Relaxed structures: WSSe

A second layer was laid on a sheet of WSSe, in different stackings. The atoms and the in-plane lattice relaxed, and the threefold axis kept the layers from sliding.

A sheet of WSSe, two layers, parallel, S over Se, relaxed in PBE+D3(BJ) (VASP):
6
Lattice="3.2189 0 0 -1.6094 2.7876 0 0 0 23.2273" pbc="T T F"
S 0 0 6.562
W 1.609 0.929 8.105
Se 0 0 9.826
S 0 0 13.403
W 1.609 0.929 14.944
Se 0 0 16.666
